Relaxed structures: VMo3N4

One point defect at a time was put into VMo3N4: N vacancy (next to 3 Mo and 3 V); Mo-on-V antisite; Mo vacancy (site 1 of 2). The perfect cell has 32 atoms. Its lattice was held, and the atoms relaxed.

A neutral N vacancy (next to 3 Mo and 3 V) in VMo3N4 (P-3m1), 32-atom cell, relaxed in PBEsol (Quantum ESPRESSO):
{"group": "P3m1", "cell": {"a": 5.63, "c": 11.072}, "sites": [["Mo", "1c", "2/3", "1/3", 0.2436], ["Mo", "1c", "2/3", "1/3", 0.5005], ["Mo", "1c", "2/3", "1/3", 0.7564], ["Mo", "3d", 0.1658, 0.3316, 0.2439], ["Mo", "3d", 0.1658, 0.3316, 0.5006], ["Mo", "3d", 0.1672, 0.3343, 0.7566], ["N", "1a", 0, 0, 0.6369], ["N", "1b", "1/3", "2/3", 0.1172], ["N", "1b", "1/3", "2/3", 0.3685], ["N", "3d", 0.002, 0.501, 0.8813], ["N", "3d", 0.3314, 0.1657, 0.1164], ["N", "3d", 0.3333, 0.1666, 0.3673], ["N", "3d", 0.5012, 0.0024, 0.6307], ["V", "1c", "2/3", "1/3", 0.9994], ["V", "3d", 0.1738, 0.3476, 0.0021]]}

A neutral Mo-on-V antisite in VMo3N4 (P-3m1), 32-atom cell, relaxed in PBEsol (Quantum ESPRESSO):
{"group": "P-3m1", "cell": {"a": 5.63, "c": 11.072}, "sites": [["Mo", "1a", 0, 0, 0], ["Mo", "1b", 0, 0, 0.5], ["Mo", "2c", 0, 0, 0.2462], ["Mo", "3f", 0, 0.5, 0.5], ["Mo", "6i", 0.0011, 0.5006, 0.7554], ["N", "2d", "1/3", "2/3", 0.6319], ["N", "2d", "1/3", "2/3", 0.8809], ["N", "6i", 0.1667, 0.3335, 0.3684], ["N", "6i", 0.1693, 0.3386, 0.1219], ["V", "3e", 0, 0.5, 0]]}

A neutral Mo vacancy (site 1 of 2) in VMo3N4 (P-3m1), 32-atom cell, relaxed in PBEsol (Quantum ESPRESSO):
{"group": "P3m1", "cell": {"a": 5.63, "c": 11.072}, "sites": [["Mo", "1a", 0, 0, 0.4849], ["Mo", "1a", 0, 0, 0.7558], ["Mo", "3d", 0.0021, 0.501, 0.2442], ["Mo", "3d", 0.5011, 0.0023, 0.7565], ["Mo", "3d", 0.5018, 0.0036, 0.4984], ["N", "1b", "1/3", "2/3", 0.6318], ["N", "1b", "1/3", "2/3", 0.8799], ["N", "1c", "2/3", "1/3", 0.1228], ["N", "1c", "2/3", "1/3", 0.3644], ["N", "3d", 0.1668, 0.3336, 0.3704], ["N", "3d", 0.1691, 0.3383, 0.1158], ["N", "3d", 0.3319, 0.1659, 0.8819], ["N", "3d", 0.3332, 0.1666, 0.6335], ["V", "1a", 0, 0, 0.011], ["V", "3d", 0.0188, 0.5094, 0.0013]]}
